Relaxed structures: La12PdAuIn4

In La12PdAuIn4, every Pd atom was replaced by Co or Ni. Each began in the structure of La12PdAuIn4, and the atoms and the lattice relaxed within its symmetry.

La12PdAuIn4 (P-62m), unstable to distortion according to a learned potential, relaxed in optPBE-vdW (VASP):
{"group": "P-62m", "cell": {"a": 9.168, "c": 7.987}, "sites": [["Au", "1a", 0, 0, 0], ["In", "4h", "1/3", "2/3", 0.2382], ["La", "3f", 0, 0.388, 0], ["La", "3g", 0, 0.4074, 0.5], ["La", "6i", 0, 0.7456, 0.2621], ["Pd", "1b", 0, 0, 0.5]]}

La12PdAuIn4 (P-62m), unstable to distortion according to a learned potential, relaxed in r2SCAN+rVV10 (our DFT code):
{"group": "P-62m", "cell": {"a": 9.046, "c": 7.961}, "sites": [["Au", "1a", 0, 0, 0], ["In", "4h", "1/3", "2/3", 0.2281], ["La", "3f", 0, 0.3756, 0], ["La", "3g", 0, 0.4151, 0.5], ["La", "6i", 0, 0.7456, 0.2663], ["Pd", "1b", 0, 0, 0.5]]}

La12CoAuIn4 (P-62m), unstable to distortion according to a learned potential, relaxed in PBEsol (our DFT code):
{"group": "P-62m", "cell": {"a": 8.888, "c": 7.805}, "sites": [["Au", "1a", 0, 0, 0], ["Co", "1b", 0, 0, 0.5], ["In", "4h", "1/3", "2/3", 0.2429], ["La", "3f", 0, 0.3924, 0], ["La", "3g", 0, 0.4017, 0.5], ["La", "6i", 0, 0.7583, 0.2781]]}

La12CoAuIn4 (P-62m), unstable to distortion according to a learned potential, relaxed in optPBE-vdW (VASP):
{"group": "P-62m", "cell": {"a": 9.066, "c": 8.044}, "sites": [["Au", "1a", 0, 0, 0], ["Co", "1b", 0, 0, 0.5], ["In", "4h", "1/3", "2/3", 0.2427], ["La", "3f", 0, 0.3955, 0], ["La", "3g", 0, 0.4049, 0.5], ["La", "6i", 0, 0.759, 0.2766]]}

La12CoAuIn4 (P-62m), unstable to distortion according to a learned potential, relaxed in r2SCAN+rVV10 (our DFT code):
{"group": "P-62m", "cell": {"a": 8.947, "c": 8.003}, "sites": [["Au", "1a", 0, 0, 0], ["Co", "1b", 0, 0, 0.5], ["In", "4h", "1/3", "2/3", 0.241], ["La", "3f", 0, 0.3919, 0], ["La", "3g", 0, 0.4063, 0.5], ["La", "6i", 0, 0.7609, 0.28]]}

La12CoAuIn4 (P-62m), unstable to distortion according to a learned potential, relaxed in HSE06 (our DFT code):
{"group": "P-62m", "cell": {"a": 9.051, "c": 8.089}, "sites": [["Au", "1a", 0, 0, 0], ["Co", "1b", 0, 0, 0.5], ["In", "4h", "1/3", "2/3", 0.2427], ["La", "3f", 0, 0.3961, 0], ["La", "3g", 0, 0.41, 0.5], ["La", "6i", 0, 0.7635, 0.2787]]}

La12NiAuIn4 (P-62m), unstable to distortion according to a learned potential, relaxed in PBEsol (our DFT code):
{"group": "P-62m", "cell": {"a": 8.937, "c": 7.745}, "sites": [["Au", "1a", 0, 0, 0], ["In", "4h", "1/3", "2/3", 0.2363], ["La", "3f", 0, 0.3843, 0], ["La", "3g", 0, 0.4058, 0.5], ["La", "6i", 0, 0.7521, 0.2741], ["Ni", "1b", 0, 0, 0.5]]}

La12NiAuIn4 (P-62m), unstable to distortion according to a learned potential, relaxed in optPBE-vdW (VASP):
{"group": "P-62m", "cell": {"a": 9.102, "c": 8.014}, "sites": [["Au", "1a", 0, 0, 0], ["In", "4h", "1/3", "2/3", 0.2383], ["La", "3f", 0, 0.3889, 0], ["La", "3g", 0, 0.4083, 0.5], ["La", "6i", 0, 0.7535, 0.273], ["Ni", "1b", 0, 0, 0.5]]}

La12NiAuIn4 (P-62m), unstable to distortion according to a learned potential, relaxed in r2SCAN+rVV10 (our DFT code):
{"group": "P-62m", "cell": {"a": 8.982, "c": 7.98}, "sites": [["Au", "1a", 0, 0, 0], ["In", "4h", "1/3", "2/3", 0.2322], ["La", "3f", 0, 0.3803, 0], ["La", "3g", 0, 0.4126, 0.5], ["La", "6i", 0, 0.7544, 0.2769], ["Ni", "1b", 0, 0, 0.5]]}

La12NiAuIn4 (P-62m), unstable to distortion according to a learned potential, relaxed in HSE06 (our DFT code):
{"group": "P-62m", "cell": {"a": 9.08, "c": 8.069}, "sites": [["Au", "1a", 0, 0, 0], ["In", "4h", "1/3", "2/3", 0.2333], ["La", "3f", 0, 0.383, 0], ["La", "3g", 0, 0.4153, 0.5], ["La", "6i", 0, 0.7563, 0.2754], ["Ni", "1b", 0, 0, 0.5]]}
